Zr3S5Te (P3m1)

The starting structure is that of ZrS2 (P-3m1), with 1/6 of the S replaced by Te in one ordered arrangement.

We optimised the atoms and lattice with plane-wave r2SCAN+D3(BJ), keeping the symmetry. For comparison we relaxed it with the hybrid HSE06+D3(BJ) and rVV10.

Computing times, on virtual CPUs of a shared AMD EPYC server
Method | k-points | One run
r2SCAN+D3(BJ) | 9×9×2 | 52 s on 1 CPU
rVV10 | 9×9×2 | 32 s on 1 CPU
r2SCAN+D3(BJ)-ATM | 9×9×2 | 49 s on 1 CPU
HSE06+D3(BJ) | 9×9×2 | 66 s on 4 CPUs
One run is the wall time to compute the 9-atom cell from scratch, at fixed geometry with those k-points, plus any analysis of its bands, orbitals and charges, which differs between methods.

The formation energy's elemental references include the S8 molecule. HSE06+D3(BJ): In tests on layered crystals, this functional made a layer's own lattice about 1% too small, and put the layers about 3% too close. HSE06+D3(BJ) tends to make a metal's bands too wide and its moments too large, so a GGA is often nearer to measurement. The density of states is a broadened average over interpolated bands, and can be 20% or more from the value at the Fermi level itself.

Trigonal, P3m1 (No. 156), with a = 3.715 Å, c = 18.081 Å
S 1c (2/3, 1/3, 0.2406), 1b (1/3, 2/3, 0.0765), 1c (2/3, 1/3, 0.5975), 1c (2/3, 1/3, 0.9192), 1b (1/3, 2/3, 0.7549)
Zr 1a (0, 0, 0.9977), 1a (0, 0, 0.3147), 1a (0, 0, 0.6765)
Te 1b (1/3, 2/3, 0.4224)

Property | Method and value
Formation energy (eV/atom) | r2SCAN+D3(BJ) gives −1.736, HSE06+D3(BJ) gives −1.719, rVV10 gives −1.553
Volume per atom (Å³) | r2SCAN+D3(BJ) gives 24.02, HSE06+D3(BJ) gives 22.45, rVV10 gives 24.38
Bulk modulus (GPa) | HSE06+D3(BJ) gives 43, rVV10 gives 36
Density of states at E_F (states/eV per atom) | r2SCAN+D3(BJ) gives 0.20, HSE06+D3(BJ) gives 0.16, rVV10 gives 0.24

It has no band gap in r2SCAN+D3(BJ), and the states at the Fermi level are mainly Zr d. It has none in HSE06+D3(BJ) either. The tight-binding model GFN1-xTB has no result, as it relaxes the crystal to another structure.

At 0 K, r2SCAN+D3(BJ) finds no imaginary vibration at the zone centre.